Tetragonal PdRu2Si3 from first principles

This crystal was derived from PdNi2Si3 (Pmm2; itself made from NiSi by substitution) by replacing Ni by Ru.

Method
We optimised the atoms and lattice with plane-wave LDA in VASP, keeping the symmetry. For comparison we relaxed it with the machine-learned potential SevenNet-l3i5.

Computing times, on virtual CPUs of a shared server
Method | k-points | One run
LDA (VASP) | 10×10×2 | 2.3 min on 2 CPUs
SevenNet-l3i5 | n/a | under 1 s on 1 CPU
One run is the wall time to compute the 12-atom cell from scratch, at fixed geometry with those k-points, plus any analysis of its bands, orbitals and charges, which differs between methods.

The density of states is a broadened average over interpolated bands, and can be 20% or more from the value at the Fermi level itself.

Structure
{"space_group": "P4mm (No. 99)", "abc_angstrom": [3.145, 3.145, 15.943], "angles": [90, 90, 90], "sites": [["Si", "1a", 0, 0, 0.0472], ["Si", "1b", 0.5, 0.5, 0.2862], ["Si", "1a", 0, 0, 0.3786], ["Si", "1b", 0.5, 0.5, 0.6195], ["Si", "1a", 0, 0, 0.7167], ["Si", "1b", 0.5, 0.5, 0.9507], ["Ru", "1a", 0, 0, 0.2254], ["Ru", "1a", 0, 0, 0.5633], ["Ru", "1b", 0.5, 0.5, 0.4383], ["Ru", "1a", 0, 0, 0.8935], ["Pd", "1b", 0.5, 0.5, 0.1062], ["Pd", "1b", 0.5, 0.5, 0.7745]]}

Properties
Property | Method and value
Formation energy (eV/atom) | LDA gives −0.510, SevenNet-l3i5 gives −0.445
Volume per atom (Å³) | LDA gives 13.14, SevenNet-l3i5 gives 13.81
Density of states within 0.4 eV of E_F (states/eV per atom) | LDA gives 0.51

It has no band gap in LDA, and the states at the Fermi level are mainly Ru d.

Stability
At 0 K, SevenNet-l3i5 finds it unstable against strain.